Relaxed structures: MoGe2

In MoGe2, every Mo atom was replaced by V, Nb or Ta. Each began in the structure of MoGe2, and the atoms and the lattice relaxed within its symmetry.

MoGe2 (I4/mmm), relaxed in rev-vdW-DF2 (VASP):
{"group": "I4/mmm", "cell": {"a": 3.324, "c": 8.255}, "sites": [["Ge", "4e", 0, 0, 0.3383], ["Mo", "2a", 0, 0, 0]]}

MoGe2 (I4/mmm), relaxed in SCAN (GPAW):
{"group": "I4/mmm", "cell": {"a": 3.302, "c": 8.149}, "sites": [["Ge", "4e", 0, 0, 0.3389], ["Mo", "2a", 0, 0, 0]]}

VGe2 (I4/mmm), relaxed in rev-vdW-DF2 (VASP):
{"group": "I4/mmm", "cell": {"a": 3.266, "c": 8.237}, "sites": [["Ge", "4e", 0, 0, 0.3397], ["V", "2a", 0, 0, 0]]}

VGe2 (I4/mmm), relaxed in BEEF-vdW (VASP):
{"group": "I4/mmm", "cell": {"a": 3.282, "c": 8.29}, "sites": [["Ge", "4e", 0, 0, 0.3397], ["V", "2a", 0, 0, 0]]}

VGe2 (I4/mmm), relaxed in SCAN (GPAW):
{"group": "I4/mmm", "cell": {"a": 3.244, "c": 8.167}, "sites": [["Ge", "4e", 0, 0, 0.3395], ["V", "2a", 0, 0, 0]]}

VGe2 (I4/mmm), relaxed in optB88-vdW (CP2K):
{"group": "I4/mmm", "cell": {"a": 3.32, "c": 8.413}, "sites": [["Ge", "4e", 0, 0, 0.3418], ["V", "2a", 0, 0, 0]]}

NbGe2 (I4/mmm), relaxed in rev-vdW-DF2 (VASP):
{"group": "I4/mmm", "cell": {"a": 3.389, "c": 8.535}, "sites": [["Ge", "4e", 0, 0, 0.3367], ["Nb", "2a", 0, 0, 0]]}

NbGe2 (I4/mmm), relaxed in SCAN (GPAW):
{"group": "I4/mmm", "cell": {"a": 3.368, "c": 8.458}, "sites": [["Ge", "4e", 0, 0, 0.3369], ["Nb", "2a", 0, 0, 0]]}

NbGe2 (I4/mmm), relaxed in optB88-vdW (CP2K):
{"group": "I4/mmm", "cell": {"a": 3.446, "c": 8.67}, "sites": [["Ge", "4e", 0, 0, 0.3385], ["Nb", "2a", 0, 0, 0]]}

TaGe2 (I4/mmm), relaxed in rev-vdW-DF2 (VASP):
{"group": "I4/mmm", "cell": {"a": 3.386, "c": 8.501}, "sites": [["Ge", "4e", 0, 0, 0.3365], ["Ta", "2a", 0, 0, 0]]}

TaGe2 (I4/mmm), relaxed in BEEF-vdW (VASP):
{"group": "I4/mmm", "cell": {"a": 3.401, "c": 8.551}, "sites": [["Ge", "4e", 0, 0, 0.3363], ["Ta", "2a", 0, 0, 0]]}

TaGe2 (I4/mmm), relaxed in SCAN (GPAW):
{"group": "I4/mmm", "cell": {"a": 3.357, "c": 8.408}, "sites": [["Ge", "4e", 0, 0, 0.3367], ["Ta", "2a", 0, 0, 0]]}

TaGe2 (I4/mmm), relaxed in optB88-vdW (CP2K):
{"group": "I4/mmm", "cell": {"a": 3.437, "c": 8.631}, "sites": [["Ge", "4e", 0, 0, 0.3384], ["Ta", "2a", 0, 0, 0]]}

TaGe2 (I4/mmm), held on the lattice of MoGe2, relaxed in r2SCAN (our DFT code):
{"group": "I4/mmm", "cell": {"a": 3.319, "c": 8.19}, "sites": [["Ge", "4e", 0, 0, 0.3349], ["Ta", "2a", 0, 0, 0]]}

TaGe2 (I4/mmm), held on the lattice of MoGe2, relaxed in rev-vdW-DF2 (VASP):
{"group": "I4/mmm", "cell": {"a": 3.324, "c": 8.255}, "sites": [["Ge", "4e", 0, 0, 0.3351], ["Ta", "2a", 0, 0, 0]]}

TaGe2 (I4/mmm), held on the lattice of MoGe2, relaxed in BEEF-vdW (VASP):
{"group": "I4/mmm", "cell": {"a": 3.341, "c": 8.307}, "sites": [["Ge", "4e", 0, 0, 0.335], ["Ta", "2a", 0, 0, 0]]}

TaGe2 (I4/mmm), held on the lattice of MoGe2, relaxed in SCAN (GPAW):
{"group": "I4/mmm", "cell": {"a": 3.302, "c": 8.15}, "sites": [["Ge", "4e", 0, 0, 0.3354], ["Ta", "2a", 0, 0, 0]]}

TaGe2 (I4/mmm), held on the lattice of MoGe2, relaxed in HISS (our DFT code):
{"group": "I4/mmm", "cell": {"a": 3.287, "c": 8.107}, "sites": [["Ge", "4e", 0, 0, 0.3344], ["Ta", "2a", 0, 0, 0]]}

TaGe2 (I4/mmm), held on the lattice of MoGe2, relaxed in HSE06 (our DFT code):
{"group": "I4/mmm", "cell": {"a": 3.303, "c": 8.159}, "sites": [["Ge", "4e", 0, 0, 0.3346], ["Ta", "2a", 0, 0, 0]]}

TaGe2 (I4/mmm), held on the lattice of MoGe2, relaxed in optB88-vdW (CP2K):
{"group": "I4/mmm", "cell": {"a": 3.374, "c": 8.414}, "sites": [["Ge", "4e", 0, 0, 0.3367], ["Ta", "2a", 0, 0, 0]]}
